Computed properties of Cs2CaZn2Se3S (Cm)

This crystal was derived from Cs2SrZn2Se4 (C2/m) by replacing 25% of the Se by S in an ordered pattern, then replacing Sr by Ca.

How was it computed?
The geometry is from HSE06 (our DFT code, 420 eV cutoff) under symmetry constraints. Values from r2SCAN (our DFT code) and the machine-learned potential PET-OMat-S follow a separate relaxation.

Computing times, on virtual CPUs of a shared AMD EPYC server
Method | k-points | One run
HSE06 (our DFT code) | 4×2×4 | 68 s on 2 CPUs
r2SCAN (our DFT code) | 6×3×6 | 1.8 min on 1 CPU
r2SCAN+rVV10 (our DFT code) | 6×3×6 | 50 s on 1 CPU
OFR2 (VASP) | 6×3×6 | not given
DD-r2SCANH (our DFT code) | 3×2×3 | 1.9 min on 1 CPU
PET-OMat-S | n/a | under 1 s on 1 CPU
One run is the wall time to compute the 9-atom cell from scratch, at fixed geometry with those k-points, plus any analysis of its bands, orbitals and charges, which differs between methods. One run of DD-r2SCANH (our DFT code) leaves out the run for its permittivity. Semilocal runs correct the energies, forces and stresses of HSE06 (our DFT code) for a coarse k-mesh, and a single run's time leaves them out.

The formation energy's elemental references include the S8 molecule. The HSE06 k-mesh is coarse, which can put its gap about 0.05 eV off.

Where are the atoms?
The crystal is monoclinic (Cm). Its primitive cell in POSCAR format:
Cs2CaZn2Se3S
1.0
0 4.1862 0
-2.7311 0 7.9289
7.976 -2.0931 0.0434
Zn S Se Ca Cs
2 1 3 1 2
Direct
0.3274 0.0295 0.6548
0.6723 0.9762 0.3445
0.2037 0.1413 0.4074
0.7973 0.8471 0.5947
0.4753 0.2281 0.9505
0.5249 0.777 0.0498
0.003 0.0038 0.006
0.1295 0.5445 0.259
0.8666 0.4524 0.7332

Ca has 1 S at 3.03 and 5 Se at 2.92 to 3.12 Å.

What is known of its stability?
At 0 K, HSE06 finds no imaginary vibration at the zone centre.

What does the calculation predict?
Band gap (eV): HSE06 gives 2.95, r2SCAN gives 2.51
Formation energy (eV/atom): HSE06 gives −1.350, r2SCAN gives −1.421, PET-OMat-S gives −1.209
Volume per atom (Å³): HSE06 gives 29.47, r2SCAN gives 29.08, PET-OMat-S gives 29.99
Bulk modulus (GPa): PET-OMat-S gives 24
Harmonic-mean electron mass (m_e): r2SCAN gives 0.294
Shear modulus (GPa): PET-OMat-S gives 16

In HSE06 the gap is direct. The hybrid DD-r2SCANH in our DFT code disagrees on the band gap, giving 3.78 eV.